Relaxed structures: ZrMoS4

In ZrMoS4, every S atom was replaced by Se or Te. Each began in the structure of ZrMoS4, and the atoms and the lattice relaxed within its symmetry.

ZrMoS4 (P-6m2), relaxed in rev-vdW-DF2 (VASP):
{"group": "P-6m2", "cell": {"a": 3.355, "c": 12.238}, "sites": [["Mo", "1c", "1/3", "2/3", 0], ["S", "2g", 0, 0, 0.1233], ["S", "2h", "1/3", "2/3", 0.3666], ["Zr", "1b", 0, 0, 0.5]]}

ZrMoS4 (P-6m2), relaxed in LDA (Quantum ESPRESSO):
{"group": "P-6m2", "cell": {"a": 3.302, "c": 11.934}, "sites": [["Mo", "1c", "1/3", "2/3", 0], ["S", "2g", 0, 0, 0.1251], ["S", "2h", "1/3", "2/3", 0.3641], ["Zr", "1b", 0, 0, 0.5]]}

ZrMoSe4 (P-6m2), relaxed in LDA (Quantum ESPRESSO):
{"group": "P-6m2", "cell": {"a": 3.426, "c": 12.531}, "sites": [["Mo", "1c", "1/3", "2/3", 0], ["Se", "2g", 0, 0, 0.1273], ["Se", "2h", "1/3", "2/3", 0.3617], ["Zr", "1b", 0, 0, 0.5]]}

ZrMoTe4 (P-6m2), relaxed in LDA (Quantum ESPRESSO):
{"group": "P-6m2", "cell": {"a": 3.629, "c": 13.652}, "sites": [["Mo", "1c", "1/3", "2/3", 0], ["Te", "2g", 0, 0, 0.1279], ["Te", "2h", "1/3", "2/3", 0.3589], ["Zr", "1b", 0, 0, 0.5]]}

ZrMoTe4 (P-6m2), relaxed in r2SCAN+rVV10 (VASP):
{"group": "P-6m2", "cell": {"a": 3.736, "c": 14.077}, "sites": [["Mo", "1c", "1/3", "2/3", 0], ["Te", "2g", 0, 0, 0.123], ["Te", "2h", "1/3", "2/3", 0.3645], ["Zr", "1b", 0, 0, 0.5]]}

ZrMoSe4 (P-6m2), held on the lattice of ZrMoS4, relaxed in rev-vdW-DF2 (VASP):
{"group": "P-6m2", "cell": {"a": 3.356, "c": 12.236}, "sites": [["Mo", "1c", "1/3", "2/3", 0], ["Se", "2g", 0, 0, 0.1339], ["Se", "2h", "1/3", "2/3", 0.355], ["Zr", "1b", 0, 0, 0.5]]}

ZrMoSe4 (P-6m2), held on the lattice of ZrMoS4, relaxed in LDA (Quantum ESPRESSO):
{"group": "P-6m2", "cell": {"a": 3.302, "c": 11.935}, "sites": [["Mo", "1c", "1/3", "2/3", 0], ["Se", "2g", 0, 0, 0.1355], ["Se", "2h", "1/3", "2/3", 0.3528], ["Zr", "1b", 0, 0, 0.5]]}

ZrMoSe4 (P-6m2), held on the lattice of ZrMoS4, relaxed in r2SCAN+rVV10 (VASP):
{"group": "P-6m2", "cell": {"a": 3.366, "c": 12.347}, "sites": [["Mo", "1c", "1/3", "2/3", 0], ["Se", "2g", 0, 0, 0.1313], ["Se", "2h", "1/3", "2/3", 0.3578], ["Zr", "1b", 0, 0, 0.5]]}
